Computed properties of Y2Fe3CoGe4 (C222)

This crystal was derived from YMn2Ge2 (I4/mmm) by replacing 75% of the Mn by Fe in an ordered pattern, then replacing Mn by Co.

Method
PBEsol: plane-wave DFT (VASP), gave the structure
MACE-MPA-0: machine-learned potential, relaxed for itself
r2SCAN: meta-GGA DFT (VASP), at the PBEsol geometry
vdW-DF2: plane-wave DFT (VASP), at the PBEsol geometry

Computing times, on virtual CPUs of a shared AMD EPYC server
Method | k-points | One run
PBEsol (VASP) | 7×6×7 | not given
vdW-DF2 (VASP) | 7×6×7 | not given
r2SCAN (VASP) | 7×6×7 | not given
MACE-MPA-0 | n/a | under 1 s on 1 CPU
PBEsol+DMFT (w2dynamics) | 8×6×8 | 12 min on 16 CPUs
One run is the wall time to compute the 10-atom cell from scratch, at fixed geometry with those k-points, plus any analysis of its bands, orbitals and charges, which differs between methods. DMFT's k-points and times are for primitive cells, which can have fewer atoms, and one run covers its bands and all the iterations of its loop.

vdW-DF2 is the second nonlocal van der Waals functional, made for molecules. The density of states is a broadened average over interpolated bands, and can be 20% or more from the value at the Fermi level itself. The spins were started parallel, and another order may lie lower.

Structure
The crystal is orthorhombic (C222). Its primitive cell in POSCAR format:
Y2Fe3CoGe4
1.0
3.9586 3.9586 0
3.9601 -3.9601 0
1.9793 1.9793 -4.9194
Fe Co Ge Y
3 1 4 2
Direct
0 0.25 0.5
0.5 0.75 0.5
0.5 0.25 0.5
0 0.75 0.5
0.3696 0.0002 0.2614
0.8689 0.4998 0.2614
0.1311 0.4998 0.7386
0.6304 0.0002 0.7386
0 0.9994 0
0.5 0.5006 0

Properties
Property | Method and value
Formation energy (eV/atom) | PBEsol gives −0.588, MACE-MPA-0 gives −0.503
Spin moment per atom (μB) | PBEsol gives 0.07, r2SCAN gives 0.75, vdW-DF2 gives 0.00
Volume per atom (Å³) | PBEsol gives 15.42, MACE-MPA-0 gives 15.91
Bulk modulus (GPa) | MACE-MPA-0 gives 116
Density of states at E_F (states/eV per atom) | PBEsol gives 0.78, r2SCAN gives 0.68, vdW-DF2 gives 0.79

It has no band gap in PBEsol, and the states at the Fermi level are mainly Fe d. Dynamical mean-field theory (PBEsol+DMFT in w2dynamics; U = 7.3 eV and J = 0.88 eV on Co d; U = 6.6 eV and J = 0.82 eV on Fe d) describes the paramagnet at 600 K. Such results depend on U and J. The paramagnet is a Fermi liquid. It has a mass enhancement of 1.5 and no large unscreened d moment.

Stability
At 0 K, MACE-MPA-0 finds no imaginary vibration in a supercell of 80 atoms.